Relaxed structures: Fe3Pt

In Fe3Pt, one Pt atom in 8 was replaced by Cd, Sn or Sb. All runs used one cell of 32 atoms, in which the atoms and the lattice relaxed.

Cd substituting for Pt in Fe3Pt (Pm-3m), 1 in 8, spin-polarized, relaxed in PBEsol:
{"group": "Pm-3m", "cell": {"a": 7.359}, "sites": [["Cd", "1a", 0, 0, 0], ["Fe", "12i", 0, 0.2527, 0.2527], ["Fe", "12j", 0.2509, 0.2509, 0.5], ["Pt", "1b", 0.5, 0.5, 0.5], ["Pt", "3c", 0, 0.5, 0.5], ["Pt", "3d", 0, 0, 0.5]]}

Cd substituting for Pt in Fe3Pt (Pm-3m), 1 in 8, spin-polarized, relaxed in HSE06 (doubtful: the cells may be in different spin or electronic states, so their differences needn't come from the stated change):
{"group": "Pm-3m", "cell": {"a": 7.636}, "sites": [["Cd", "1a", 0, 0, 0], ["Fe", "12i", 0, 0.253, 0.253], ["Fe", "12j", 0.2503, 0.2503, 0.5], ["Pt", "1b", 0.5, 0.5, 0.5], ["Pt", "3c", 0, 0.5, 0.5], ["Pt", "3d", 0, 0, 0.5]]}

Sn substituting for Pt in Fe3Pt (Pm-3m), 1 in 8, spin-polarized, relaxed in PBEsol:
{"group": "Pm-3m", "cell": {"a": 7.353}, "sites": [["Fe", "12i", 0, 0.2532, 0.2532], ["Fe", "12j", 0.2507, 0.2507, 0.5], ["Pt", "1b", 0.5, 0.5, 0.5], ["Pt", "3c", 0, 0.5, 0.5], ["Pt", "3d", 0, 0, 0.5], ["Sn", "1a", 0, 0, 0]]}

Sn substituting for Pt in Fe3Pt (Pm-3m), 1 in 8, spin-polarized, relaxed in HSE06 (doubtful: the cells may be in different spin or electronic states, so their differences needn't come from the stated change):
{"group": "Pm-3m", "cell": {"a": 7.621}, "sites": [["Fe", "12i", 0, 0.2575, 0.2575], ["Fe", "12j", 0.2461, 0.2461, 0.5], ["Pt", "1b", 0.5, 0.5, 0.5], ["Pt", "3c", 0, 0.5, 0.5], ["Pt", "3d", 0, 0, 0.5], ["Sn", "1a", 0, 0, 0]]}

Sb substituting for Pt in Fe3Pt (Pm-3m), 1 in 8, spin-polarized, relaxed in PBEsol:
{"group": "Pm-3m", "cell": {"a": 7.351}, "sites": [["Fe", "12i", 0, 0.253, 0.253], ["Fe", "12j", 0.2505, 0.2505, 0.5], ["Pt", "1b", 0.5, 0.5, 0.5], ["Pt", "3c", 0, 0.5, 0.5], ["Pt", "3d", 0, 0, 0.5], ["Sb", "1a", 0, 0, 0]]}

Sb substituting for Pt in Fe3Pt (Pm-3m), 1 in 8, spin-polarized, relaxed in HSE06 (doubtful: the cells may be in different spin or electronic states, so their differences needn't come from the stated change):
{"group": "Pm-3m", "cell": {"a": 7.615}, "sites": [["Fe", "12i", 0, 0.2578, 0.2578], ["Fe", "12j", 0.2474, 0.2474, 0.5], ["Pt", "1b", 0.5, 0.5, 0.5], ["Pt", "3c", 0, 0.5, 0.5], ["Pt", "3d", 0, 0, 0.5], ["Sb", "1a", 0, 0, 0]]}
